Relaxed structures: Li3VO4

One point defect at a time was put into Li3VO4: O vacancy (site 3 of 3); Li-on-V antisite. The perfect cell has 32 atoms. Its lattice was held, and the atoms relaxed.

A neutral O vacancy (site 3 of 3) in Li3VO4 (Pmn21), 32-atom cell, relaxed in PBE (VASP):
31
Lattice="0 5.4728 5.0025 0 -5.4728 5.0025 6.3487 0 5.0025" pbc="T T T"
Li 0.008 -0.89 2.546
O 1.69 -1.729 3.095
Li 1.565 -1.798 5.04
V 0.004 0.935 4.998
Li 1.575 3.666 5.04
Li 3.174 0.88 5.241
O 1.443 1.743 5.537
O 4.906 1.743 5.537
O 0.007 4.771 5.549
O 1.41 -3.71 5.564
O 3.174 -0.973 5.804
V 3.174 4.341 7.442
Li 1.484 -3.621 7.499
Li 4.865 -3.621 7.499
V 3.174 -0.957 7.528
Li 1.612 1.839 7.555
Li 4.737 1.839 7.555
O 3.174 0.698 8.036
O 1.744 -1.78 8.06
O 4.604 -1.78 8.06
O 4.659 3.744 8.098
O 0.021 0.955 8.275
O 6.328 0.955 8.275
V 6.344 -4.538 10.001
Li 4.773 -1.807 10.043
Li 4.783 3.675 10.042
Li 3.174 0.919 10.06
O 6.341 -0.702 10.551
O 4.938 1.763 10.567
O 3.174 -0.909 10.74
Li 6.341 -0.89 12.551

A neutral Li-on-V antisite in Li3VO4 (Pmn21), 32-atom cell, relaxed in PBE (VASP):
32
Lattice="0 5.4728 5.0025 0 -5.4728 5.0025 6.3487 0 5.0025" pbc="T T T"
Li 0 0.527 0.986
Li 0 -1.275 2.343
O 0 0.947 3.081
O 0 -3.607 4.554
V 0 0.916 4.835
Li 1.523 -1.769 4.917
Li 3.27 0.851 4.896
Li 1.608 3.569 5.104
O 0 -0.695 5.316
O 1.235 -3.598 5.404
O 1.468 1.634 5.455
O 0 4.326 5.457
O 3.12 -0.968 5.703
Li 4.529 -3.579 7.317
Li 1.82 1.894 7.317
V 3.144 -0.902 7.419
V 3.205 4.57 7.419
Li 1.541 -3.545 7.498
Li 4.808 1.928 7.498
O 3.143 -4.707 7.923
O 4.535 -1.785 7.949
O 3.205 0.766 7.923
O 1.814 3.688 7.949
O 1.738 -1.68 8.034
O 4.611 3.792 8.034
Li 0 -1.017 8.601
Li 4.826 -1.769 9.92
Li 3.079 0.851 9.899
Li 4.74 3.569 10.107
O 5.113 -3.598 10.406
O 4.88 1.634 10.458
O 3.229 -0.968 10.706
